Crystal record: Hg4ZnSeTe4 (I-4m2)

Hg4ZnSeTe4 was derived from Cd4ZnSeTe4 (I-4m2; itself made from CdTe by substitution) by replacing Cd by Hg.

PBEsol: plane-wave DFT (VASP), gave the structure
HSE06: hybrid DFT (VASP), at the PBEsol geometry
PET-OMAD-S: machine-learned potential, relaxed for itself
r2SCAN: meta-GGA DFT (VASP), relaxed for itself

Computing times, on virtual CPUs of a shared AMD EPYC server
Method | k-points | One run
PBEsol (VASP) | 6×6×6 | 3 min on 2 CPUs
r2SCAN (VASP) | 6×6×6 | 3.1 min on 12 CPUs
HSE06 (VASP) | 3×3×3 | 3.7 min on 16 CPUs
r2SCANh (VASP) | 3×3×3 | 3.8 min on 16 CPUs
PET-OMAD-S | n/a | under 1 s on 1 CPU
One run is the wall time to compute the 10-atom cell from scratch, at fixed geometry with those k-points, plus any analysis of its bands, orbitals and charges, which differs between methods.

Spin-orbit coupling is left out of the properties listed below, though the crystal holds Hg and Te.

data_Hg4ZnSeTe4
_symmetry_space_group_name_H-M 'I-4m2'
_symmetry_Int_Tables_number 119
_cell_length_a 4.496
_cell_length_b 4.496
_cell_length_c 31.732
_cell_angle_alpha 90
_cell_angle_beta 90
_cell_angle_gamma 90
loop_
_atom_site_label
_atom_site_fract_x
_atom_site_fract_y
_atom_site_fract_z
Zn1 0 0 0
Se1 0.5 0 0.25
Hg1 0 0 0.402
Hg2 0 0 0.2035
Te1 0.5 0 0.0448
Te2 0 0.5 0.1508

Zn has 4 Te at 2.66 Å.

Property | PBEsol | HSE06 | PET-OMAD-S | r2SCAN
Band gap (eV) | 0.00 | 0.29 | n/a | 0.00
Formation energy (eV/atom) | −0.195 | n/a | −0.193 | −0.266
Volume per atom (Å³) | 32.07 | n/a | 32.06 | 32.89
Bulk modulus (GPa) | 45 | n/a | 44 | n/a
Shear modulus (GPa) | 15 | n/a | 14 | n/a
Debye temperature from elasticity (K) | 151 | n/a | 141 | n/a
Highest TO phonon at Γ (cm⁻¹) | 176 | n/a | 177 | n/a

It has no band gap in PBEsol. VdW-DF2 in the program VASP disagrees on the volume per atom, giving 37.79 Å³. The force field Stillinger-Weber disagrees on the highest TO phonon at Γ, giving 258 cm⁻¹.

At 0 K, PBEsol finds no imaginary vibration at the zone centre.